Ti3N4 (R-3m)

Ti3N4 was derived from Zr3N4 (R-3m) by replacing Zr by Ti.

Structure relaxed by r2SCAN in the program VASP. Also run on that structure: the hybrid HSE06 (VASP). Relaxed separately: PBEsol (Quantum ESPRESSO) and the machine-learned potential PET-OMat-S.

Computing times, on virtual CPUs of a shared Intel Xeon server
Method | k-points | One run
r2SCAN (VASP) | 8×8×8 | not given
PBEsol (Quantum ESPRESSO) | 8×8×8 | 4 min on 4 CPUs
LAK (VASP) | 8×8×8 | not given
TASK (VASP) | 8×8×8 | not given
HSE06 (VASP) | 5×5×5 | not given
HSEsol (VASP) | 5×5×5 | not given
PET-OMat-S | n/a | under 1 s on 1 CPU
One run is the wall time to compute the 7-atom cell from scratch, at fixed geometry with those k-points, plus any analysis of its bands, orbitals and charges, which differs between methods.

A machine-learned potential finds that this structure, once disturbed, distorts and gains at least 6 meV per atom.

The crystal is trigonal (R-3m). Its primitive cell in fractional coordinates:
a, b, c = 3.162, 3.162, 8.248 Å; α, β, γ = 101.05°, 101.05°, 60°
N 0.132 0.132 0.3959
N 0.868 0.868 0.6041
N 0.3782 0.3782 0.1347
N 0.6218 0.6218 0.8653
Ti 0 0 0
Ti 0.2233 0.2233 0.6699
Ti 0.7767 0.7767 0.3301

At 0 K, PBEsol finds it unstable, with imaginary vibration at the zone centre (down to 44i cm⁻¹).

Property | Method and value
Band gap (eV) | r2SCAN gives 0.00, HSE06 gives 0.55, PBEsol gives 0.00
Formation energy (eV/atom) | r2SCAN gives −1.529, PBEsol gives −1.463, PET-OMat-S gives −1.308
Volume per atom (Å³) | r2SCAN gives 9.95, PBEsol gives 9.68, PET-OMat-S gives 10.08
Bulk modulus (GPa) | PBEsol gives 236, PET-OMat-S gives 214
Shear modulus (GPa) | PBEsol gives 71, PET-OMat-S gives 72
Debye temperature from elasticity (K) | PBEsol gives 601, PET-OMat-S gives 606
Highest TO phonon at Γ (cm⁻¹) | PBEsol gives 713, PET-OMat-S gives 685

It has no band gap in r2SCAN.